Computed properties of MgInVCl6 (P312)

This crystal was derived from MgInVF6 (P312) by replacing F by Cl.

The geometry is from PBEsol (GPAW, 600 eV cutoff) under symmetry constraints. Single-point runs followed with PBEsol+U (VASP; U = 3.1 eV on V d) and mBEEF (VASP). Values from r2SCAN (VASP) follow a separate relaxation.

Computing times, on virtual CPUs of a shared Intel Xeon server
Method | k-points | One run
PBEsol (GPAW) | 6×6×4 | 3.7 min on 4 CPUs
PBEsol+U (VASP) | 6×6×4 | not given
r2SCAN (VASP) | 6×6×4 | not given
mBEEF (VASP) | 6×6×4 | not given
HSE06 (VASP) | 3×3×3 | not given
PBEsol+DMFT (w2dynamics) | 6×6×6 | not given
One run is the wall time to compute the 9-atom cell from scratch, at fixed geometry with those k-points, plus any analysis of its bands, orbitals and charges, which differs between methods. DMFT's k-points and times are for primitive cells, which can have fewer atoms, and one run covers its bands and all the iterations of its loop.

PBEsol often misses the gap of magnetic compounds like this one. mBEEF is a meta-GGA that was fitted to molecules, solids and adsorption together. The density of states is a broadened average over interpolated bands, and can be 20% or more from the value at the Fermi level itself. The spins were started parallel, and another order may lie lower.

The crystal is trigonal (P312). Its primitive cell in fractional coordinates:
a, b, c = 6.32, 6.32, 6.64 Å; α, β, γ = 90°, 90°, 120°
Cl 0.3473 0.0451 0.7917
Cl 0.9549 0.3022 0.7917
Cl 0.6978 0.6527 0.7917
Cl 0.9549 0.6527 0.2083
Cl 0.6978 0.0451 0.2083
Cl 0.3473 0.3022 0.2083
Mg 0 0 0
V 0.6667 0.3333 0
In 0.3333 0.6667 0.5

Formation energy (eV/atom): PBEsol gives −1.393, r2SCAN gives −1.626
Spin moment per atom (μB): PBEsol gives 0.22, PBEsol+U gives 0.22, r2SCAN gives 0.22, mBEEF gives 0.22
Volume per atom (Å³): PBEsol gives 25.52, r2SCAN gives 25.66
Density of states at E_F (states/eV per atom): PBEsol gives 0.69, PBEsol+U gives 0.45, r2SCAN gives 0.46, mBEEF gives 0.48

It has no band gap in PBEsol, and the states at the Fermi level are mainly V d. Dynamical mean-field theory (PBEsol+DMFT in w2dynamics; U = 5.8 eV and J = 0.64 eV on V d; a static U of 4 eV on Cl p) describes the paramagnet at 600 K. Such results depend on U and J, and a gap is typically 0.6 eV off. The paramagnet is an insulator, whose states are 37% V d just below the gap and 87% just above. It has a gap of about 0.7 eV and unscreened d moments of up to 2.0 μB.